W4NbC5 (I4/mmm)

W4NbC5 was built from Ta4NbC5 (I4/mmm; itself made from TaC by substitution) by replacing Ta by W.

Structure relaxed by PBE in the program VASP. Relaxed separately: the machine-learned potential PET-OMat-S.

Computing times, on virtual CPUs of a shared server
Method | k-points | One run
PBE (VASP) | 10×10×10 | 3.6 min on 4 CPUs
r2SCAN (VASP) | 10×10×10 | 3.2 min on 16 CPUs
PET-OMat-S | n/a | under 1 s on 1 CPU
One run is the wall time to compute the 10-atom cell from scratch, at fixed geometry with those k-points, plus any analysis of its bands, orbitals and charges, which differs between methods.

The density of states is a broadened average over interpolated bands, and can be 20% or more from the value at the Fermi level itself. The formation energy's elemental references include diamond-cubic C.

The crystal is tetragonal (I4/mmm). Its primitive cell in fractional coordinates:
a, b, c = 3.111, 3.111, 11.236 Å; α, β, γ = 97.96°, 82.04°, 90°
C 0.6969 0.3031 0.6063
C 0.1026 0.8974 0.7949
C 0.5 0.5 0
C 0.8974 0.1026 0.2051
C 0.3031 0.6969 0.3937
Nb 0 0 0
W 0.7961 0.2039 0.4078
W 0.2039 0.7961 0.5922
W 0.5963 0.4037 0.8074
W 0.4037 0.5963 0.1926

Property | Method and value
Formation energy (eV/atom) | PBE gives 0.057, PET-OMat-S gives 0.095
Volume per atom (Å³) | PBE gives 10.66, PET-OMat-S gives 10.71
Bulk modulus (GPa) | PET-OMat-S gives 349
Density of states at E_F (states/eV per atom) | PBE gives 0.47

It has no band gap in PBE, and the states at the Fermi level are mainly W d.

At 0 K, PET-OMat-S finds it unstable, with imaginary vibration in a supercell of 40 atoms (down to 28i cm⁻¹). In PBE it is unstable against its elements.